Relaxed structures: CSi3

In CSi3, one Si atom in 24 (next to 4 Si) was replaced by Al or Co. All runs used one cell of 32 atoms, in which the atoms and the lattice relaxed.

Al substituting for Si (next to 4 Si) in CSi3 (P-4m2), 1 in 24, relaxed in PBEsol (VASP):
{"group": "I-42m", "cell": {"a": 9.504, "c": 10.274}, "sites": [["Al", "2a", 0, 0, 0], ["C", "16j", 0.0012, 0.2527, 0.2572], ["Si", "2b", 0, 0, 0.5], ["Si", "4c", 0, 0.5, 0], ["Si", "8i", 0.1226, 0.1226, 0.8329], ["Si", "8i", 0.13, 0.13, 0.3549], ["Si", "8i", 0.2391, 0.2391, 0.0008], ["Si", "16j", 0.1217, 0.3734, 0.1496]]}

Co substituting for Si (next to 4 Si) in CSi3 (P-4m2), 1 in 24, relaxed in PBEsol (VASP):
{"group": "I-42m", "cell": {"a": 8.974, "c": 10.78}, "sites": [["C", "16j", 0.0058, 0.2535, 0.2676], ["Co", "2a", 0, 0, 0], ["Si", "2b", 0, 0, 0.5], ["Si", "4c", 0, 0.5, 0], ["Si", "8i", 0.0917, 0.0917, 0.8133], ["Si", "8i", 0.1481, 0.1481, 0.3724], ["Si", "8i", 0.1947, 0.1947, 0.0015], ["Si", "16j", 0.1216, 0.3663, 0.1526]]}
